Crystal record: Ba2CaSnS4 (P2/m)

Ba2CaSnS4 was modelled from Ba2CaSnSe4 (P2/m) by replacing Se by S.

r2SCAN: meta-GGA DFT (our DFT code), gave the structure
HSE06: hybrid DFT (our DFT code), at the r2SCAN geometry
PBEsol: plane-wave DFT (our DFT code), relaxed for itself
PET-MAD-S 1.6: machine-learned potential, relaxed for itself

Computing times, on virtual CPUs of a shared Intel Xeon server
Method | k-points | One run
r2SCAN (our DFT code) | 4×6×4 | 3.3 min on 1 CPU
PBEsol (our DFT code) | 4×6×4 | 2.3 min on 1 CPU
TPSS (VASP) | 4×6×4 | not given
HSE06 (our DFT code) | 2×3×2 | 2 min on 1 CPU
DD-r2SCANH (VASP) | 2×3×2 | not given
PET-MAD-S 1.6 | n/a | under 1 s on 1 CPU
One run is the wall time to compute the 8-atom cell from scratch, at fixed geometry with those k-points, plus any analysis of its bands, orbitals and charges, which differs between methods. One run of DD-r2SCANH (VASP) leaves out the run for its permittivity.

The formation energy's elemental references include the S8 molecule.

Property | r2SCAN | HSE06 | PBEsol | PET-MAD-S 1.6
Band gap (eV) | 1.75 | 2.22 | 1.26 | n/a
Formation energy (eV/atom) | −1.894 | n/a | −1.707 | −1.915
Volume per atom (Å³) | 28.44 | n/a | 27.35 | 28.32
Bulk modulus (GPa) | n/a | n/a | n/a | 49
Long-wavelength refractive index | 2.44 | n/a | 2.60 | n/a

In r2SCAN the gap is indirect; the valence edge is mainly S p and Sn s; the conduction edge is mainly Ba d and Ca d.

At 0 K, r2SCAN finds it unstable, with imaginary vibration at the zone centre (down to 34i cm⁻¹), though PBEsol finds no imaginary vibration at the zone centre.

The crystal is monoclinic (P2/m). Its primitive cell in POSCAR format:
Ba2CaSnS4
1.0
7.4444 0 0.0004
0 4.3144 0
-2.4949 0 7.0843
Ca S Sn Ba
1 4 1 2
Direct
0.5 0.5 0
0.2745 0 0.7628
0.7255 0 0.2372
0.2719 0.5 0.2516
0.7281 0.5 0.7484
0.5 0 0.5
0 0 0
0 0.5 0.5

Ba has 6 S at 3.13 to 3.18 Å; Ca has 6 S at 2.93 to 2.94 Å; Sn has 6 S at 2.99 Å.